Relaxed structures: W2MoN3

One point defect at a time was put into W2MoN3: Mo vacancy; W vacancy; C interstitial. The perfect cell has 24 atoms. Its lattice was held, and the atoms relaxed.

W2MoN3 (P-6m2), relaxed in LDA (VASP):
{"group": "P-6m2", "cell": {"a": 2.839, "c": 8.535}, "sites": [["Mo", "1b", 0, 0, 0.5], ["N", "1e", "2/3", "1/3", 0], ["N", "2i", "2/3", "1/3", 0.3276], ["W", "2g", 0, 0, 0.1675]]}

A neutral Mo vacancy in W2MoN3 (P-6m2), 24-atom cell, relaxed in LDA (VASP):
{"group": "P-6m2", "cell": {"a": 5.678, "c": 8.535}, "sites": [["Mo", "3k", 0.0008, 0.5004, 0.5], ["N", "1c", "1/3", "2/3", 0], ["N", "2h", "1/3", "2/3", 0.3365], ["N", "3j", 0.3319, 0.1659, 0], ["N", "6n", 0.337, 0.1685, 0.3259], ["W", "2g", 0, 0, 0.1762], ["W", "6n", 0.5019, 0.0038, 0.1675]]}

A neutral W vacancy in W2MoN3 (P-6m2), 24-atom cell, relaxed in LDA (VASP):
{"group": "P3m1", "cell": {"a": 5.678, "c": 8.535}, "sites": [["Mo", "1a", 0, 0, 0.4863], ["Mo", "3d", 0.5035, 0.0071, 0.4998], ["N", "1b", "1/3", "2/3", 0.0053], ["N", "1b", "1/3", "2/3", 0.3229], ["N", "1b", "1/3", "2/3", 0.6698], ["N", "3d", 0.3314, 0.1657, 0.6717], ["N", "3d", 0.337, 0.1685, 0.3345], ["N", "3d", 0.3374, 0.1687, 0.9948], ["W", "1a", 0, 0, 0.8412], ["W", "3d", 0.5003, 0.0005, 0.1681], ["W", "3d", 0.5028, 0.0055, 0.8333]]}

A neutral C interstitial in W2MoN3 (P-6m2), 24-atom cell, relaxed in LDA (VASP):
{"group": "P3m1", "cell": {"a": 5.678, "c": 8.535}, "sites": [["C", "1b", "1/3", "2/3", 0.4146], ["Mo", "1a", 0, 0, 0.5013], ["Mo", "3d", 0.5129, 0.0258, 0.5161], ["N", "1b", "1/3", "2/3", 0.2634], ["N", "1b", "1/3", "2/3", 0.6875], ["N", "1b", "1/3", "2/3", 0.9889], ["N", "3d", 0.3217, 0.1608, 0.6762], ["N", "3d", 0.3274, 0.1637, 0.9946], ["N", "3d", 0.3322, 0.1661, 0.32], ["W", "1a", 0, 0, 0.1646], ["W", "1a", 0, 0, 0.8319], ["W", "3d", 0.5022, 0.0044, 0.8324], ["W", "3d", 0.5074, 0.0148, 0.1526]]}
